Relaxed structures: Be3Mn

Films of Be3Mn with (111) faces were cut to different thicknesses. Each has the bulk's composition, and bare surfaces. The in-plane lattice was held at the bulk's, and all atoms relaxed.

Be3Mn (Pm-3m), spin-polarized, relaxed in PBEsol:
{"group": "Pm-3m", "cell": {"a": 3.224}, "sites": [["Be", "3c", 0, 0.5, 0.5], ["Mn", "1a", 0, 0, 0]]}

The (111) surface of Be3Mn (Pm-3m), 5.6 Å film, spin-polarized, relaxed in PBEsol:
12
Lattice="4.5589 0 0 -2.2794 3.9481 0 0 0 16.7223" pbc="T T F"
Be 0 1.291 6.426
Be -1.162 3.303 6.426
Be 1.162 3.303 6.426
Mn 2.279 1.316 6.687
Be 1.14 0.658 8.361
Be 3.419 0.658 8.361
Mn 0 2.632 8.361
Be 2.279 2.632 8.361
Mn 0 0 10.035
Be 2.279 0.025 10.297
Be 1.162 1.961 10.297
Be 3.397 1.961 10.297

The (111) surface of Be3Mn (Pm-3m), 7.4 Å film, spin-polarized, relaxed in PBEsol:
16
Lattice="4.5589 0 0 -2.2794 3.9481 0 0 0 18.5834" pbc="T T F"
Be 0 1.295 6.433
Be -1.158 3.301 6.433
Be 1.158 3.301 6.433
Mn 2.279 1.316 6.713
Be 1.123 0.648 8.365
Be 3.436 0.648 8.365
Mn 0 2.632 8.378
Be 2.279 2.651 8.365
Mn 0 0 10.205
Be -1.123 1.984 10.218
Be 1.123 1.984 10.218
Be 0 3.929 10.218
Mn 2.279 1.316 11.87
Be 0 1.337 12.151
Be -1.121 3.28 12.151
Be 1.121 3.28 12.151

The (111) surface of Be3Mn (Pm-3m), 9.3 Å film, spin-polarized, relaxed in PBEsol:
20
Lattice="4.5589 0 0 -2.2794 3.9481 0 0 0 20.4446" pbc="T T F"
Be 0 1.295 6.434
Be -1.158 3.3 6.434
Be 1.158 3.3 6.434
Mn 2.279 1.316 6.719
Be 1.131 0.653 8.366
Be 3.428 0.653 8.366
Mn 0 2.632 8.394
Be 2.279 2.643 8.366
Mn 0 0 10.222
Be 2.279 0 10.222
Be -1.14 1.974 10.222
Be 1.14 1.974 10.222
Be 0 1.306 12.078
Mn 2.279 1.316 12.051
Be -1.149 3.295 12.078
Be 1.149 3.295 12.078
Mn 0 2.632 13.726
Be 1.122 0.648 14.01
Be 3.437 0.648 14.01
Be 2.279 2.653 14.01

The (111) surface of Be3Mn (Pm-3m), 11.2 Å film, spin-polarized, relaxed in PBEsol:
24
Lattice="4.5589 0 0 -2.2794 3.9481 0 0 0 22.3057" pbc="T T F"
Be 0 1.295 6.436
Be -1.158 3.301 6.436
Be 1.158 3.301 6.436
Mn 2.279 1.316 6.713
Be 1.133 0.654 8.373
Be 3.426 0.654 8.373
Mn 0 2.632 8.38
Be 2.279 2.64 8.373
Mn 0 0 10.226
Be -1.13 1.979 10.223
Be 1.13 1.979 10.223
Be 0 3.937 10.223
Be 0 1.327 12.083
Mn 2.279 1.316 12.08
Be -1.13 3.285 12.083
Be 1.13 3.285 12.083
Be 1.147 0.662 13.932
Be 3.412 0.662 13.932
Mn 0 2.632 13.925
Be 2.279 2.624 13.932
Mn 0 0 15.593
Be 2.279 0.021 15.87
Be 1.158 1.963 15.87
Be 3.401 1.963 15.87
